Relaxed structures: HfZrO4

In HfZrO4, every Zr atom was replaced by Ti, Ge or Sn. Each began in the structure of HfZrO4, and the atoms and the lattice relaxed within its symmetry.

HfZrO4 (Pmmn), relaxed in PBEsol (VASP):
{"group": "Pmmn", "origin": 2, "cell": {"a": 3.569, "b": 3.569, "c": 10.308}, "sites": [["Hf", "2a", 0.25, 0.25, 0.1242], ["O", "2b", 0.25, 0.75, 0.0239], ["O", "2b", 0.25, 0.75, 0.2719], ["O", "2b", 0.25, 0.75, 0.5237], ["O", "2b", 0.25, 0.75, 0.7757], ["Zr", "2a", 0.25, 0.25, 0.6258]]}

HfTiO4 (Pmmn), unstable to distortion according to a learned potential, relaxed in PBEsol (VASP):
{"group": "Pmmn", "origin": 2, "cell": {"a": 3.448, "b": 3.486, "c": 10.222}, "sites": [["Hf", "2a", 0.25, 0.25, 0.8708], ["O", "2b", 0.25, 0.75, 0.0286], ["O", "2b", 0.25, 0.75, 0.2911], ["O", "2b", 0.25, 0.75, 0.5355], ["O", "2b", 0.25, 0.75, 0.7737], ["Ti", "2a", 0.25, 0.25, 0.378]]}

HfGeO4 (Pmmn), unstable to distortion according to a learned potential, relaxed in PBEsol (VASP):
{"group": "Pmmn", "origin": 2, "cell": {"a": 3.338, "b": 3.494, "c": 10.672}, "sites": [["Ge", "2a", 0.25, 0.25, 0.3709], ["Hf", "2a", 0.25, 0.25, 0.8718], ["O", "2b", 0.25, 0.75, 0.0303], ["O", "2b", 0.25, 0.75, 0.2946], ["O", "2b", 0.25, 0.75, 0.5472], ["O", "2b", 0.25, 0.75, 0.7828]]}

HfSnO4 (Pmmn), unstable to distortion according to a learned potential, relaxed in PBEsol (VASP):
{"group": "Pmmn", "origin": 2, "cell": {"a": 3.538, "b": 3.582, "c": 10.553}, "sites": [["Hf", "2a", 0.25, 0.25, 0.1218], ["O", "2b", 0.25, 0.75, 0.029], ["O", "2b", 0.25, 0.75, 0.2765], ["O", "2b", 0.25, 0.75, 0.5314], ["O", "2b", 0.25, 0.75, 0.784], ["Sn", "2a", 0.25, 0.25, 0.626]]}

HfGeO4 (Pmmn), held on the lattice of HfZrO4, relaxed in PBEsol (VASP):
{"group": "Pmmn", "origin": 2, "cell": {"a": 3.569, "b": 3.569, "c": 10.308}, "sites": [["Ge", "2a", 0.25, 0.25, 0.6233], ["Hf", "2a", 0.25, 0.25, 0.126], ["O", "2b", 0.25, 0.75, 0.0336], ["O", "2b", 0.25, 0.75, 0.2934], ["O", "2b", 0.25, 0.75, 0.5418], ["O", "2b", 0.25, 0.75, 0.7837]]}
